Relaxed structures: Hg2Zn3Se3Te2

In Hg2Zn3Se3Te2, one Zn atom in 9 (site 1 of 3) was replaced by Mg, Fe or In. All runs used one cell of 30 atoms, in which the atoms and the lattice relaxed.

Hg2Zn3Se3Te2 (Cm), relaxed in r2SCAN:
{"group": "Cm", "cell": {"a": 14.179, "b": 4.255, "c": 10.459, "beta": 119.4}, "sites": [["Hg", "2a", 0.1075, 0.5, 0.4192], ["Hg", "2a", 0.4035, 0, 0.588], ["Se", "2a", 0.1173, 0.5, 0.6797], ["Se", "2a", 0.1953, 0, 0.0487], ["Se", "2a", 0.2991, 0.5, 0.4257], ["Te", "2a", 0.3992, 0, 0.8536], ["Te", "2a", 0.4878, 0.5, 0.2383], ["Zn", "2a", 0.007, 0, 0.0002], ["Zn", "2a", 0.199, 0, 0.8141], ["Zn", "2a", 0.2844, 0.5, 0.1825]]}

Mg substituting for Zn (site 1 of 3) in Hg2Zn3Se3Te2 (Cm), 1 in 9, relaxed in r2SCAN:
30
Lattice="-7.132 -6.4094 -0.0027 -7.132 6.4094 -0.0027 5.1834 0 -9.1154" pbc="T T T"
Mg -8.941 0 -9.094
Se 0.579 -2.137 -8.671
Se -6.424 0 -8.655
Se 0.579 2.137 -8.671
Zn -5.929 -2.156 -7.446
Zn 1.124 0 -7.435
Zn -5.929 2.156 -7.446
Te -3.333 -2.157 -6.942
Te 3.702 0 -6.855
Te -3.333 2.157 -6.942
Hg -2.564 -4.268 -5.268
Hg -2.649 0 -5.301
Hg -2.564 4.268 -5.268
Se -7.01 -2.128 -5.246
Se 0.049 0 -5.237
Se -7.01 2.128 -5.246
Hg -6.374 -4.286 -3.793
Hg -6.36 0 -3.758
Hg -6.374 4.286 -3.793
Se -3.826 -4.283 -2.923
Se -3.806 0 -2.909
Se -3.826 4.283 -2.923
Zn -3.354 -2.152 -1.7
Zn -10.429 0 -1.713
Zn -3.354 2.152 -1.7
Te -7.849 -4.208 -1.393
Te -7.849 4.208 -1.393
Te -7.797 0 -1.346
Zn -7.031 -2.129 -0.013
Zn -7.031 2.129 -0.013

Mg substituting for Zn (site 1 of 3) in Hg2Zn3Se3Te2 (Cm), 1 in 9, relaxed in PBEsol:
30
Lattice="-7.0864 -6.3606 -0.0061 -7.0864 6.3606 -0.0061 5.1459 0 -9.0466" pbc="T T T"
Mg -8.883 0 -9.028
Se 0.566 -2.12 -8.607
Se -6.37 0 -8.591
Se 0.566 2.12 -8.607
Zn -5.897 -2.142 -7.393
Zn 1.104 0 -7.383
Zn -5.897 2.142 -7.393
Te -3.319 -2.142 -6.89
Te -3.319 2.142 -6.89
Te 3.663 0 -6.796
Hg -2.615 0 -5.27
Hg -2.539 -4.237 -5.237
Se -6.969 -2.111 -5.201
Se 0.048 0 -5.187
Se -6.969 2.111 -5.201
Hg -2.539 4.237 -5.237
Hg -6.331 -4.251 -3.761
Hg -6.331 4.251 -3.761
Hg -6.312 0 -3.731
Se -3.803 -4.25 -2.914
Se -3.781 0 -2.902
Se -3.803 4.25 -2.914
Zn -3.34 -2.135 -1.694
Zn -10.361 0 -1.713
Zn -3.34 2.135 -1.694
Te -7.809 -4.17 -1.39
Te -7.809 4.17 -1.39
Te -7.748 0 -1.342
Zn -6.991 -2.113 -0.013
Zn -6.991 2.113 -0.013

Fe substituting for Zn (site 1 of 3) in Hg2Zn3Se3Te2 (Cm), 1 in 9, spin-polarized, relaxed in r2SCAN:
30
Lattice="-7.1007 -6.3862 0.0012 -7.1007 6.3862 0.0012 5.1655 0 -9.0955" pbc="T T T"
Fe -8.898 0 -9.037
Se 0.58 -2.128 -8.66
Se -6.478 0 -8.662
Se 0.58 2.128 -8.66
Zn -5.934 -2.142 -7.434
Zn 1.137 0 -7.436
Zn -5.934 2.142 -7.434
Te -3.338 -2.121 -6.931
Te 3.738 0 -6.945
Te -3.338 2.121 -6.931
Hg -2.579 -4.25 -5.288
Hg -2.562 0 -5.271
Hg -2.579 4.25 -5.288
Se -6.994 -2.128 -5.227
Se 0.113 0 -5.214
Se -6.994 2.128 -5.227
Hg -6.33 0 -3.758
Hg -6.366 -4.249 -3.726
Hg -6.366 4.249 -3.726
Se -3.786 -4.257 -2.921
Se -3.778 0 -2.91
Se -3.786 4.257 -2.921
Zn -3.31 -2.134 -1.694
Zn -10.396 0 -1.708
Zn -3.31 2.134 -1.694
Te -7.776 -4.28 -1.302
Te -7.768 0 -1.345
Te -7.776 4.28 -1.302
Zn -7.01 -2.131 -0.012
Zn -7.01 2.131 -0.012

Fe substituting for Zn (site 1 of 3) in Hg2Zn3Se3Te2 (Cm), 1 in 9, spin-polarized, relaxed in PBEsol:
30
Lattice="-7.0348 -6.3172 -0.0174 -7.0348 6.3172 -0.0174 5.0939 0 -9.0381" pbc="T T T"
Zn -1.852 -2.108 -9.05
Fe -8.861 0 -9.064
Zn -1.852 2.108 -9.05
Se 0.557 -2.107 -8.612
Se -6.5 0 -8.631
Se 0.557 2.107 -8.612
Zn -5.913 -2.105 -7.414
Zn 1.133 0 -7.402
Zn -5.913 2.105 -7.414
Te 3.735 0 -6.952
Te -3.337 -2.103 -6.898
Te -3.337 2.103 -6.898
Hg -2.57 -4.226 -5.271
Hg -2.52 0 -5.268
Hg -2.57 4.226 -5.271
Se -6.947 -2.104 -5.206
Se 0.125 0 -5.185
Se -6.947 2.104 -5.206
Hg -6.307 -4.197 -3.721
Hg -6.278 0 -3.746
Hg -6.307 4.197 -3.721
Se -3.756 -4.213 -2.916
Se -3.745 0 -2.925
Se -3.756 4.213 -2.916
Zn -3.287 -2.107 -1.699
Zn -10.324 0 -1.708
Zn -3.287 2.107 -1.699
Te -7.705 -4.254 -1.31
Te -7.71 0 -1.349
Te -7.705 4.254 -1.31

In substituting for Zn (site 1 of 3) in Hg2Zn3Se3Te2 (Cm), 1 in 9, relaxed in r2SCAN:
30
Lattice="-7.1699 -6.4269 -0.0311 -7.1699 6.4269 -0.0311 5.1745 0 -9.1688" pbc="T T T"
Zn -1.902 -2.121 -9.177
In -9.13 0 -9.191
Zn -1.902 2.121 -9.177
Se 0.529 -2.139 -8.742
Se -6.515 0 -8.748
Se 0.529 2.139 -8.742
Zn -6.019 -2.192 -7.519
Zn 1.049 0 -7.511
Zn -6.019 2.192 -7.519
Te -3.419 -2.149 -7.022
Te -3.419 2.149 -7.022
Te 3.633 0 -6.813
Hg -2.672 0 -5.35
Hg -2.555 -4.202 -5.32
Se -7.062 -2.119 -5.309
Se 0.026 0 -5.285
Se -7.062 2.119 -5.309
Hg -2.555 4.202 -5.32
Hg -6.315 -4.301 -3.937
Hg -6.315 4.301 -3.937
Hg -6.389 0 -3.791
Se -3.817 -4.286 -2.945
Se -3.818 0 -2.932
Se -3.817 4.286 -2.945
Zn -10.482 0 -1.78
Zn -3.394 -2.142 -1.717
Zn -3.394 2.142 -1.717
Te -7.888 -4.175 -1.477
Te -7.888 4.175 -1.477
Te -7.851 0 -1.364

In substituting for Zn (site 1 of 3) in Hg2Zn3Se3Te2 (Cm), 1 in 9, relaxed in PBEsol:
30
Lattice="-7.1214 -6.3732 -0.0249 -7.1214 6.3732 -0.0249 5.1471 0 -9.0962" pbc="T T T"
Zn -1.883 -2.103 -9.099
In -9.055 0 -9.103
Zn -1.883 2.103 -9.099
Se 0.532 -2.122 -8.669
Se -6.442 0 -8.665
Se 0.532 2.122 -8.669
Zn 1.045 0 -7.451
Zn -5.967 -2.172 -7.449
Zn -5.967 2.172 -7.449
Te -3.386 -2.134 -6.956
Te -3.386 2.134 -6.956
Te 3.604 0 -6.749
Hg -2.525 -4.18 -5.282
Hg -2.627 0 -5.314
Hg -2.525 4.18 -5.282
Se -7.006 -2.103 -5.248
Se 0.037 0 -5.229
Se -7.006 2.103 -5.248
Hg -6.283 -4.265 -3.868
Hg -6.283 4.265 -3.868
Hg -6.339 0 -3.749
Se -3.791 -4.25 -2.935
Se -3.792 0 -2.925
Se -3.791 4.25 -2.935
Zn -10.412 0 -1.764
Zn -3.38 -2.123 -1.707
Zn -3.38 2.123 -1.707
Te -7.849 -4.132 -1.466
Te -7.849 4.132 -1.466
Te -7.798 0 -1.354
